Relaxed structures: Nb2C

Films of Nb2C with (10-10) faces were cut to different thicknesses. Each has the bulk's composition, and bare surfaces. The in-plane lattice was held at the bulk's, and all atoms relaxed.

The (10-10) surface of Nb2C (P-3m1), 5.4 Å film, relaxed in PBE (GPAW):
6
Lattice="3.1319 0 0 0 4.9798 0 0 0 17.5205" pbc="T T F"
Nb 0 1.323 6.761
C 1.566 0.058 7.345
Nb 0 3.757 8.179
Nb 1.566 1.223 9.342
C 0 4.921 10.175
Nb 1.566 3.657 10.76

The (10-10) surface of Nb2C (P-3m1), 8.1 Å film, relaxed in PBE (GPAW):
9
Lattice="3.1319 0 0 0 4.9798 0 0 0 20.2328" pbc="T T F"
Nb 0 1.37 6.755
C 1.566 0.092 7.317
Nb 0 3.851 8.217
Nb 1.566 1.292 9.281
C 0 0 10.116
Nb 1.566 3.688 10.951
Nb 0 1.129 12.016
C 1.566 4.887 12.915
Nb 0 3.61 13.478

The (10-10) surface of Nb2C (P-3m1), 10.8 Å film, relaxed in PBE (GPAW):
12
Lattice="3.1319 0 0 0 4.9798 0 0 0 22.9451" pbc="T T F"
Nb 0 1.406 6.746
C 1.566 0.13 7.316
Nb 0 3.887 8.215
Nb 1.566 1.323 9.274
C 0 0.03 10.117
Nb 1.566 3.747 10.97
Nb 0 1.233 11.975
C 1.566 4.949 12.829
Nb 0 3.657 13.671
Nb 1.566 1.093 14.73
C 0 4.85 15.63
Nb 1.566 3.574 16.2

The (10-10) surface of Nb2C (P-3m1), 13.6 Å film, relaxed in PBE (GPAW):
15
Lattice="3.1319 0 0 0 4.9798 0 0 0 25.6574" pbc="T T F"
Nb 0 1.443 6.743
C 1.566 0.162 7.308
Nb 0 3.919 8.205
Nb 1.566 1.351 9.266
C 0 0.057 10.109
Nb 1.566 3.781 10.971
Nb 0 1.262 11.959
C 1.566 0 12.829
Nb 0 3.717 13.699
Nb 1.566 1.199 14.687
C 0 4.923 15.548
Nb 1.566 3.629 16.392
Nb 0 1.061 17.452
C 1.566 4.818 18.35
Nb 0 3.537 18.915
